Relaxed structures: Co4GeSi3

In Co4GeSi3, every Co atom was replaced by Ni or Ru. Each began in the structure of Co4GeSi3, and the atoms and the lattice relaxed within its symmetry.

Ru4GeSi3 (P21), held on the lattice of Co4GeSi3, relaxed in PBE:
{"group": "P2_1", "cell": {"a": 6.32, "b": 4.482, "c": 6.356, "beta": 90.01}, "sites": [["Ge", "2a", 0.126, 0.657, 0.2818], ["Ru", "2a", 0.0148, 0.1431, 0.3733], ["Ru", "2a", 0.1273, 0.3523, 0.9829], ["Ru", "2a", 0.3775, 0.8662, 0.5184], ["Ru", "2a", 0.4857, 0.64, 0.1234], ["Si", "2a", 0.2181, 0.8381, 0.8748], ["Si", "2a", 0.284, 0.3462, 0.6273], ["Si", "2a", 0.3778, 0.1572, 0.2176]]}
